Computed properties of Pd2HgCu3 (P4/mmm)

Pd2HgCu3 was built from Pd2AgCu3 (P4/mmm) by replacing Ag by Hg.

The DFT code relaxed the cell in r2SCAN, with the DFT code's soft PAW datasets, plane waves to 500 eV, Gaussian smearing of 0.1 eV. A copy was also relaxed with the hybrid HSE06 and PBEsol.

Computing times, on virtual CPUs of a shared Intel Xeon server
Method | k-points | One run
r2SCAN | 13×13×5 | 81 s on 1 CPU
PBEsol | 13×13×5 | 64 s on 1 CPU
r2SCAN+SOC | 13×13×5 | 2.5 min on 2 CPUs
HSE06 | 11×11×4 | 73 s on 6 CPUs
One run is the wall time to compute the 6-atom cell from scratch, at fixed geometry with those k-points, plus any analysis of its bands, orbitals and charges, which differs between methods.

A machine-learned potential finds that this structure, once disturbed, distorts and gains at least 10 meV per atom. HSE06 tends to make a metal's bands too wide and its moments too large, so a GGA is often nearer to measurement. The density of states is a broadened average over interpolated bands, and can be 20% or more from the value at the Fermi level itself.

The crystal is tetragonal (P4/mmm). Its primitive cell in JSON:
{"lattice_angstrom": [[3.141, 0.0, 0.0], [0.0, 3.141, 0.0], [0.0, 0.0, 8.5895]], "species": ["Cu", "Cu", "Cu", "Pd", "Pd", "Hg"], "fractional": [[0.5, 0.5, 0.0], [0.5, 0.5, 0.3157], [0.5, 0.5, 0.6843], [0.0, 0.0, 0.1612], [0.0, 0.0, 0.8388], [0.0, 0.0, 0.5]]}

Property | Method and value
Formation energy (eV/atom) | r2SCAN gives −0.055, HSE06 gives −0.158, PBEsol gives −0.063
Volume per atom (Å³) | r2SCAN gives 14.12, HSE06 gives 14.44, PBEsol gives 13.82
Density of states at E_F (states/eV per atom) | r2SCAN gives 0.27, HSE06 gives 0.22, PBEsol gives 0.29
Highest phonon at Γ (cm⁻¹) | r2SCAN gives 205, HSE06 gives 200, PBEsol gives 215

It has no band gap in r2SCAN. It has none in HSE06 either.

At 0 K, r2SCAN finds no imaginary vibration at the zone centre, though PBEsol finds almost no stiffness against one strain.